Relaxed structures: PtCu3

In PtCu3, a fraction x of the Cu atoms was replaced by Co. Every composition used one cell of 8 atoms with 6 of these sites, and the atoms and the lattice relaxed.

PtCu3 (Fmmm), relaxed in PBEsol (our DFT code):
{"group": "Fmmm", "cell": {"a": 5.235, "b": 5.239, "c": 7.207}, "sites": [["Cu", "4b", 0, 0, 0.5], ["Cu", "8f", 0.25, 0.25, 0.25], ["Pt", "4a", 0, 0, 0]]}

PtCu3 (Fmmm), relaxed in rev-vdW-DF2 (VASP):
{"group": "Fmmm", "cell": {"a": 5.293, "b": 5.297, "c": 7.27}, "sites": [["Cu", "4b", 0, 0, 0.5], ["Cu", "8f", 0.25, 0.25, 0.25], ["Pt", "4a", 0, 0, 0]]}

PtCu3 (Fmmm), relaxed in r2SCAN (our DFT code):
{"group": "Fmmm", "cell": {"a": 5.265, "b": 5.268, "c": 7.228}, "sites": [["Cu", "4b", 0, 0, 0.5], ["Cu", "8f", 0.25, 0.25, 0.25], ["Pt", "4a", 0, 0, 0]]}

PtCu3 (Fmmm), relaxed in r2SCAN-L (VASP):
{"group": "Fmmm", "cell": {"a": 5.304, "b": 5.313, "c": 7.285}, "sites": [["Cu", "4b", 0, 0, 0.5], ["Cu", "8f", 0.25, 0.25, 0.25], ["Pt", "4a", 0, 0, 0]]}

PtCu3 (Fmmm), relaxed in HSE06 (our DFT code):
{"group": "Fmmm", "cell": {"a": 5.313, "b": 5.316, "c": 7.278}, "sites": [["Cu", "4b", 0, 0, 0.5], ["Cu", "8f", 0.25, 0.25, 0.25], ["Pt", "4a", 0, 0, 0]]}

PtCoCu2 (I-4m2), spin-polarized, relaxed in PBEsol (our DFT code):
{"group": "I-4m2", "cell": {"a": 3.669, "c": 7.228}, "sites": [["Co", "2d", 0, 0.5, 0.75], ["Cu", "2b", 0, 0, 0.5], ["Cu", "2c", 0, 0.5, 0.25], ["Pt", "2a", 0, 0, 0]]}

PtCoCu2 (started in I-4m2), spin-polarized, relaxed in r2SCAN (our DFT code):
{"group": "F222", "cell": {"a": 5.196, "b": 5.197, "c": 7.417}, "sites": [["Co", "4c", 0.25, 0.25, 0.25], ["Cu", "4b", 0, 0, 0.5], ["Cu", "4d", 0.25, 0.25, 0.75], ["Pt", "4a", 0, 0, 0]]}

PtCoCu2 (I-4m2), spin-polarized, relaxed in HSE06 (our DFT code) (doubtful):
{"group": "I-4m2", "cell": {"a": 3.751, "c": 7.472}, "sites": [["Co", "2d", 0, 0.5, 0.75], ["Cu", "2b", 0, 0, 0.5], ["Cu", "2c", 0, 0.5, 0.25], ["Pt", "2a", 0, 0, 0]]}

Pt2Co3Cu3 (C222), spin-polarized, relaxed in rev-vdW-DF2 (VASP):
{"group": "C222", "cell": {"a": 5.151, "b": 7.449, "c": 5.155}, "sites": [["Co", "2a", 0, 0, 0], ["Co", "2b", 0, 0.5, 0], ["Co", "2d", 0, 0, 0.5], ["Cu", "2c", 0, 0.5, 0.5], ["Cu", "4k", 0.25, 0.25, 0.2549], ["Pt", "4k", 0.25, 0.25, 0.7567]]}

Pt2Co3Cu3 (C222), spin-polarized, relaxed in r2SCAN (our DFT code):
{"group": "C222", "cell": {"a": 5.169, "b": 7.491, "c": 5.162}, "sites": [["Co", "2a", 0, 0, 0], ["Co", "2b", 0, 0.5, 0], ["Co", "2d", 0, 0, 0.5], ["Cu", "2c", 0, 0.5, 0.5], ["Cu", "4k", 0.25, 0.25, 0.2533], ["Pt", "4k", 0.25, 0.25, 0.7529]]}

Pt2Co5Cu (Cmmm), spin-polarized, relaxed in r2SCAN (our DFT code):
{"group": "Cmmm", "cell": {"a": 5.128, "b": 7.435, "c": 5.13}, "sites": [["Co", "2b", 0, 0.5, 0], ["Co", "8m", 0.25, 0.25, 0.2438], ["Cu", "2d", 0, 0, 0.5], ["Pt", "2a", 0, 0, 0], ["Pt", "2c", 0, 0.5, 0.5]]}

Pt2Co5Cu (Cmmm), spin-polarized, relaxed in HSE06 (our DFT code) (doubtful):
{"group": "Cmmm", "cell": {"a": 5.575, "b": 6.984, "c": 5.462}, "sites": [["Co", "2b", 0, 0.5, 0], ["Co", "8m", 0.25, 0.25, 0.2491], ["Cu", "2d", 0, 0, 0.5], ["Pt", "2a", 0, 0, 0], ["Pt", "2c", 0, 0.5, 0.5]]}

PtCo3 (Fmmm), spin-polarized, relaxed in PBEsol (our DFT code):
{"group": "Fmmm", "cell": {"a": 5.108, "b": 5.109, "c": 7.187}, "sites": [["Co", "4b", 0, 0, 0.5], ["Co", "8f", 0.25, 0.25, 0.25], ["Pt", "4a", 0, 0, 0]]}

PtCo3 (Fmmm), spin-polarized, relaxed in r2SCAN (our DFT code):
{"group": "Fmmm", "cell": {"a": 5.177, "b": 5.179, "c": 7.244}, "sites": [["Co", "4b", 0, 0, 0.5], ["Co", "8f", 0.25, 0.25, 0.25], ["Pt", "4a", 0, 0, 0]]}
